Computed properties of HfZr7Si8 (C2)

This crystal was modelled from ZrSi (Cmcm) by replacing 12.5% of the Zr by Hf in an ordered pattern.

The geometry is from PBE (VASP, 450 eV cutoff) under symmetry constraints. Values from the machine-learned potential PET-OMat-S follow a separate relaxation.

Computing times, on virtual CPUs of a shared server
Method | k-points | One run
PBE (VASP) | 5×5×4 | 4.5 min on 2 CPUs
PET-OMat-S | n/a | under 1 s on 1 CPU
One run is the wall time to compute the 16-atom cell from scratch, at fixed geometry with those k-points, plus any analysis of its bands, orbitals and charges, which differs between methods.

The density of states is a broadened average over interpolated bands, and can be 20% or more from the value at the Fermi level itself.

The crystal is monoclinic (C2). Its primitive cell in fractional coordinates:
a, b, c = 6.515, 6.515, 7.539 Å; α, β, γ = 106.82°, 106.82°, 99.51°
Si 0.0455 0.2045 0.0625
Si 0.0466 0.2034 0.5625
Si 0.5469 0.7038 0.3123
Si 0.5462 0.7031 0.8127
Si 0.4541 0.297 0.187
Si 0.4546 0.2966 0.6886
Si 0.9534 0.7954 0.4364
Si 0.953 0.7959 0.938
Hf 0.7702 0.4798 0.0625
Zr 0.7703 0.4797 0.5625
Zr 0.2705 0.9804 0.3126
Zr 0.2696 0.9795 0.8124
Zr 0.7299 0.0205 0.1872
Zr 0.73 0.0203 0.6879
Zr 0.2297 0.52 0.4371
Zr 0.2295 0.5201 0.9378

Property | Method and value
Formation energy (eV/atom) | PBE gives −0.928, PET-OMat-S gives −0.924
Volume per atom (Å³) | PBE gives 17.64, PET-OMat-S gives 17.64
Bulk modulus (GPa) | PET-OMat-S gives 139
Density of states within 0.4 eV of E_F (states/eV per atom) | PBE gives 0.34

It has no band gap in PBE, and the states at the Fermi level are mainly Zr d.

At 0 K, PET-OMat-S finds no imaginary vibration in a supercell of 64 atoms.